Relaxed structures: Ga3Al3P2As4

In Ga3Al3P2As4, one Al atom in 9 (next to 1 As and 3 P) was replaced by Mg, Sn or Er. All runs used one cell of 36 atoms, in which the atoms and the lattice relaxed.

Mg substituting for Al (next to 1 As and 3 P) in Ga3Al3P2As4 (P3m1), 1 in 9, relaxed in PBEsol (VASP):
{"group": "P31m", "cell": {"a": 6.843, "c": 19.627}, "sites": [["Al", "2b", "1/3", "2/3", 0.5046], ["Al", "3c", 0, 0.6614, 0.6606], ["Al", "3c", 0, 0.6681, 0.0018], ["As", "1a", 0, 0, 0.0461], ["As", "1a", 0, 0, 0.3737], ["As", "1a", 0, 0, 0.704], ["As", "2b", "1/3", "2/3", 0.0445], ["As", "2b", "1/3", "2/3", 0.376], ["As", "2b", "1/3", "2/3", 0.7084], ["As", "3c", 0, 0.6688, 0.876], ["Ga", "1a", 0, 0, 0.1719], ["Ga", "1a", 0, 0, 0.8285], ["Ga", "2b", "1/3", "2/3", 0.1701], ["Ga", "2b", "1/3", "2/3", 0.832], ["Ga", "3c", 0, 0.6679, 0.3294], ["Mg", "1a", 0, 0, 0.5064], ["P", "3c", 0, 0.6487, 0.5417], ["P", "3c", 0, 0.6649, 0.2085]]}

Sn substituting for Al (next to 1 As and 3 P) in Ga3Al3P2As4 (P3m1), 1 in 9, relaxed in PBEsol (VASP):
{"group": "P31m", "cell": {"a": 6.906, "c": 19.497}, "sites": [["Al", "2b", "1/3", "2/3", 0.5001], ["Al", "3c", 0, 0.6628, 0.6649], ["Al", "3c", 0, 0.6677, 0.0027], ["As", "1a", 0, 0, 0.0459], ["As", "1a", 0, 0, 0.3669], ["As", "1a", 0, 0, 0.7041], ["As", "2b", "1/3", "2/3", 0.0446], ["As", "2b", "1/3", "2/3", 0.374], ["As", "2b", "1/3", "2/3", 0.708], ["As", "3c", 0, 0.668, 0.8758], ["Ga", "1a", 0, 0, 0.1724], ["Ga", "1a", 0, 0, 0.8317], ["Ga", "2b", "1/3", "2/3", 0.1711], ["Ga", "2b", "1/3", "2/3", 0.8343], ["Ga", "3c", 0, 0.6611, 0.329], ["P", "3c", 0, 0.6438, 0.5426], ["P", "3c", 0, 0.6654, 0.2078], ["Sn", "1a", 0, 0, 0.5023]]}
